Relaxed structures: Zr2TiPtSi4

Biaxial strain was applied to Zr2TiPtSi4 in the (001) plane. Positive strain is tensile. Indices refer to the conventional cell of the ordered crystal (Pm). The atoms and the rest of the lattice relaxed, so that the only stress is the imposed one.

Zr2TiPtSi4 (Pm), relaxed in r2SCAN (VASP):
{"group": "Pm", "cell": {"a": 5.012, "b": 3.737, "c": 7.225, "beta": 91.38}, "sites": [["Pt", "1a", 0.8949, 0, 0.0924], ["Si", "1a", 0.1375, 0, 0.5522], ["Si", "1a", 0.3728, 0, 0.0538], ["Si", "1b", 0.6451, 0.5, 0.9677], ["Si", "1b", 0.8466, 0.5, 0.4773], ["Ti", "1a", 0.6161, 0, 0.7075], ["Zr", "1b", 0.1356, 0.5, 0.822], ["Zr", "1b", 0.3514, 0.5, 0.3271]]}

Zr2TiPtSi4 (Pm), -1% biaxial strain in the (001) plane, relaxed in r2SCAN (VASP):
{"group": "Pm", "cell": {"a": 4.961, "b": 3.699, "c": 7.314, "beta": 90.37}, "sites": [["Pt", "1a", 0.8841, 0, 0.0958], ["Si", "1a", 0.1446, 0, 0.5531], ["Si", "1a", 0.3636, 0, 0.0533], ["Si", "1b", 0.6407, 0.5, 0.9654], ["Si", "1b", 0.853, 0.5, 0.4776], ["Ti", "1a", 0.6189, 0, 0.708], ["Zr", "1b", 0.1339, 0.5, 0.8207], ["Zr", "1b", 0.3613, 0.5, 0.3262]]}

Zr2TiPtSi4 (Pm), -1% biaxial strain in the (001) plane, relaxed in PBE (VASP):
{"group": "Pm", "cell": {"a": 4.989, "b": 3.719, "c": 7.237, "beta": 90.34}, "sites": [["Pt", "1a", 0.8812, 0, 0.1071], ["Si", "1a", 0.1444, 0, 0.5526], ["Si", "1a", 0.3614, 0, 0.0523], ["Si", "1b", 0.6432, 0.5, 0.9645], ["Si", "1b", 0.8543, 0.5, 0.4715], ["Ti", "1a", 0.6183, 0, 0.7051], ["Zr", "1b", 0.1344, 0.5, 0.8212], ["Zr", "1b", 0.3628, 0.5, 0.3256]]}

Zr2TiPtSi4 (Pm), +1% biaxial strain in the (001) plane, relaxed in r2SCAN (VASP) (doubtful):
{"group": "Pm", "cell": {"a": 5.067, "b": 3.774, "c": 7.13, "beta": 95.32}, "sites": [["Pt", "1a", 0.931, 0, 0.0807], ["Si", "1a", 0.1126, 0, 0.5453], ["Si", "1a", 0.4071, 0, 0.0594], ["Si", "1b", 0.6633, 0.5, 0.9759], ["Si", "1b", 0.8163, 0.5, 0.4825], ["Ti", "1a", 0.6091, 0, 0.7068], ["Zr", "1b", 0.1446, 0.5, 0.822], ["Zr", "1b", 0.3159, 0.5, 0.3274]]}

Zr2TiPtSi4 (Pm), +1% biaxial strain in the (001) plane, relaxed in PBE (VASP):
{"group": "Pm", "cell": {"a": 5.093, "b": 3.794, "c": 7.062, "beta": 94.78}, "sites": [["Pt", "1a", 0.9248, 0, 0.0906], ["Si", "1a", 0.1165, 0, 0.5461], ["Si", "1a", 0.4007, 0, 0.0575], ["Si", "1b", 0.6618, 0.5, 0.9739], ["Si", "1b", 0.8214, 0.5, 0.4767], ["Ti", "1a", 0.6102, 0, 0.7054], ["Zr", "1b", 0.1426, 0.5, 0.8229], ["Zr", "1b", 0.322, 0.5, 0.3269]]}

Zr2TiPtSi4 (Pm), +2% biaxial strain in the (001) plane, relaxed in r2SCAN (VASP):
{"group": "Pm", "cell": {"a": 5.118, "b": 3.811, "c": 7.03, "beta": 96.53}, "sites": [["Pt", "1a", 0.9389, 0, 0.0788], ["Si", "1a", 0.1041, 0, 0.5413], ["Si", "1a", 0.4156, 0, 0.0617], ["Si", "1b", 0.6694, 0.5, 0.9808], ["Si", "1b", 0.8084, 0.5, 0.4824], ["Ti", "1a", 0.6069, 0, 0.7057], ["Zr", "1b", 0.1484, 0.5, 0.8222], ["Zr", "1b", 0.3082, 0.5, 0.327]]}

Zr2TiPtSi4 (Pm), +2% biaxial strain in the (001) plane, relaxed in PBE (VASP):
{"group": "Pm", "cell": {"a": 5.147, "b": 3.832, "c": 6.961, "beta": 96.71}, "sites": [["Pt", "1a", 0.9381, 0, 0.0859], ["Si", "1a", 0.1038, 0, 0.5403], ["Si", "1a", 0.4153, 0, 0.0618], ["Si", "1b", 0.6709, 0.5, 0.98], ["Si", "1b", 0.8077, 0.5, 0.478], ["Ti", "1a", 0.6073, 0, 0.7043], ["Zr", "1b", 0.1481, 0.5, 0.8226], ["Zr", "1b", 0.3088, 0.5, 0.327]]}

Zr2TiPtSi4 (Pm), +2% biaxial strain in the (001) plane, other dimensions held, relaxed in r2SCAN (VASP):
{"group": "Pm", "cell": {"a": 5.112, "b": 3.811, "c": 7.225, "beta": 91.4}, "sites": [["Pt", "1a", 0.8987, 0, 0.0806], ["Si", "1a", 0.1353, 0, 0.553], ["Si", "1a", 0.375, 0, 0.0556], ["Si", "1b", 0.645, 0.5, 0.9695], ["Si", "1b", 0.8452, 0.5, 0.4798], ["Ti", "1a", 0.6146, 0, 0.708], ["Zr", "1b", 0.1381, 0.5, 0.824], ["Zr", "1b", 0.3481, 0.5, 0.3295]]}

Zr2TiPtSi4 (Pm), +2% biaxial strain in the (001) plane, other dimensions held, relaxed in PBE (VASP):
{"group": "Pm", "cell": {"a": 5.14, "b": 3.832, "c": 7.132, "beta": 90.9}, "sites": [["Pt", "1a", 0.89, 0, 0.0947], ["Si", "1a", 0.1381, 0, 0.5532], ["Si", "1a", 0.3682, 0, 0.0542], ["Si", "1b", 0.6456, 0.5, 0.9674], ["Si", "1b", 0.8507, 0.5, 0.4717], ["Ti", "1a", 0.6151, 0, 0.705], ["Zr", "1b", 0.1373, 0.5, 0.825], ["Zr", "1b", 0.355, 0.5, 0.3288]]}
